Relaxed structures: CaMg2Bi2

In CaMg2Bi2, one Mg atom in 12 was replaced by Li or In. All runs used one cell of 30 atoms, in which the atoms and the lattice relaxed.

Li substituting for Mg in CaMg2Bi2 (P-3m1), 1 in 12, relaxed in r2SCAN (VASP):
{"group": "P31m", "cell": {"a": 8.198, "c": 15.391}, "sites": [["Bi", "1a", 0, 0, 0.121], ["Bi", "1a", 0, 0, 0.6192], ["Bi", "2b", "1/3", "2/3", 0.12], ["Bi", "2b", "1/3", "2/3", 0.6226], ["Bi", "3c", 0, 0.331, 0.8788], ["Bi", "3c", 0, 0.3341, 0.3786], ["Ca", "3c", 0, 0.6675, 0.996], ["Ca", "3c", 0, 0.6678, 0.5018], ["Li", "1a", 0, 0, 0.8135], ["Mg", "1a", 0, 0, 0.3141], ["Mg", "2b", "1/3", "2/3", 0.3132], ["Mg", "2b", "1/3", "2/3", 0.8169], ["Mg", "3c", 0, 0.3279, 0.6885], ["Mg", "3c", 0, 0.3337, 0.1852]]}

Li substituting for Mg in CaMg2Bi2 (P-3m1), 1 in 12, relaxed in PBEsol (VASP):
{"group": "P31m", "cell": {"a": 8.17, "c": 15.174}, "sites": [["Bi", "1a", 0, 0, 0.118], ["Bi", "1a", 0, 0, 0.6164], ["Bi", "2b", "1/3", "2/3", 0.1174], ["Bi", "2b", "1/3", "2/3", 0.6202], ["Bi", "3c", 0, 0.329, 0.8812], ["Bi", "3c", 0, 0.334, 0.3813], ["Ca", "3c", 0, 0.6664, 0.9962], ["Ca", "3c", 0, 0.6673, 0.5018], ["Li", "1a", 0, 0, 0.8133], ["Mg", "1a", 0, 0, 0.3143], ["Mg", "2b", "1/3", "2/3", 0.3135], ["Mg", "2b", "1/3", "2/3", 0.8178], ["Mg", "3c", 0, 0.3278, 0.6881], ["Mg", "3c", 0, 0.3334, 0.1849]]}

In substituting for Mg in CaMg2Bi2 (P-3m1), 1 in 12, spin-polarized, relaxed in r2SCAN (VASP):
{"group": "P31m", "cell": {"a": 8.272, "c": 15.381}, "sites": [["Bi", "1a", 0, 0, 0.1236], ["Bi", "1a", 0, 0, 0.6156], ["Bi", "2b", "1/3", "2/3", 0.1207], ["Bi", "2b", "1/3", "2/3", 0.6208], ["Bi", "3c", 0, 0.3334, 0.3786], ["Bi", "3c", 0, 0.3472, 0.8798], ["Ca", "3c", 0, 0.6641, 0.4994], ["Ca", "3c", 0, 0.6749, 0.0013], ["In", "1a", 0, 0, 0.8173], ["Mg", "1a", 0, 0, 0.3165], ["Mg", "2b", "1/3", "2/3", 0.3139], ["Mg", "2b", "1/3", "2/3", 0.8127], ["Mg", "3c", 0, 0.3333, 0.6852], ["Mg", "3c", 0, 0.3353, 0.1859]]}

In substituting for Mg in CaMg2Bi2 (P-3m1), 1 in 12, spin-polarized, relaxed in PBEsol (VASP):
{"group": "P31m", "cell": {"a": 8.255, "c": 15.139}, "sites": [["Bi", "1a", 0, 0, 0.1212], ["Bi", "1a", 0, 0, 0.6141], ["Bi", "2b", "1/3", "2/3", 0.1181], ["Bi", "2b", "1/3", "2/3", 0.618], ["Bi", "3c", 0, 0.3331, 0.3816], ["Bi", "3c", 0, 0.3441, 0.882], ["Ca", "3c", 0, 0.6638, 0.4997], ["Ca", "3c", 0, 0.6744, 0.0017], ["In", "1a", 0, 0, 0.8168], ["Mg", "1a", 0, 0, 0.3172], ["Mg", "2b", "1/3", "2/3", 0.3148], ["Mg", "2b", "1/3", "2/3", 0.8128], ["Mg", "3c", 0, 0.3338, 0.684], ["Mg", "3c", 0, 0.3351, 0.1854]]}
